Computed properties of CrRuPd6 (P4/mmm)

This crystal was derived from CrPtPd6 (P4/mmm) by replacing Pt by Ru.

The geometry is from PBEsol (our DFT code, 420 eV cutoff) under symmetry constraints. Values from the hybrid HSE06 (our DFT code), the machine-learned potential PET-OMat-S and r2SCAN (our DFT code) follow a separate relaxation.

Computing times, on virtual CPUs of a shared Intel Xeon server
Method | k-points | One run
PBEsol (our DFT code) | 6×6×9 | 2.6 min on 1 CPU
r2SCAN (our DFT code) | 6×6×9 | 2.2 min on 1 CPU
MS-B86bl (VASP) | 6×6×9 | not given
HSE06 (our DFT code) | 5×5×7 | 98 s on 8 CPUs
HSE03 (our DFT code) | 5×5×7 | 1.8 min on 8 CPUs
PET-OMat-S | n/a | 1.7 s on 1 CPU
PBEsol+DMFT (w2dynamics) | 10×8×8 | not given
One run is the wall time to compute the 8-atom cell from scratch, at fixed geometry with those k-points, plus any analysis of its bands, orbitals and charges, which differs between methods. DMFT's k-points and times are for primitive cells, which can have fewer atoms, and one run covers its bands and all the iterations of its loop.

HSE06 tends to make a metal's bands too wide and its moments too large, so a GGA is often nearer to measurement. The density of states is a broadened average over interpolated bands, and can be 20% or more from the value at the Fermi level itself. Bulk CrRuPd6 was computed with parallel spins. At its relaxed geometry under PBEsol, the lower of two antiparallel starts ends within 15 meV per magnetic atom, so the true order is left open.

Formation energy (eV/atom): PBEsol gives 0.091, PET-OMat-S gives 0.069
Spin moment per atom (μB): PBEsol gives 0.66, HSE06 gives 0.98, r2SCAN gives 0.90
Volume per atom (Å³): PBEsol gives 14.31, PET-OMat-S gives 14.84
Bulk modulus (GPa): PET-OMat-S gives 129
Density of states at E_F (states/eV per atom): PBEsol gives 1.48, HSE06 gives 0.62, r2SCAN gives 1.08

It has no band gap in PBEsol, and the states at the Fermi level are mainly Pd d and Ru d. It has none in HSE06 or HSE03 either. With 8×8×12 k-points in place of 6×6×9, PBEsol converged to another spin state. Dynamical mean-field theory (PBEsol+DMFT in w2dynamics; U = 4.5 eV and J = 0.7 eV on Cr d; U = 5.1 eV and J = 0.7 eV on Pd d; U = 4.7 eV and J = 0.62 eV on Ru d) describes the paramagnet at 600 K. Such results depend on U and J. The paramagnet is a metal whose carriers scatter off the localised d electrons of Cr, so no mass enhancement is given. It has unscreened d moments of up to 4.1 μB.

At 0 K, r2SCAN finds no imaginary vibration at the zone centre. In PBEsol it is unstable against its elements.

The crystal is tetragonal (P4/mmm). Its primitive cell in extended XYZ format, in Å:
8
Lattice="5.435 0 0 0 5.435 0 0 0 3.8742" pbc="T T T"
Cr 0 0 0
Pd 0 2.718 0
Pd 2.718 0 0
Pd 1.362 1.362 1.937
Pd 4.073 4.073 1.937
Pd 4.073 1.362 1.937
Pd 1.362 4.073 1.937
Ru 2.718 2.718 0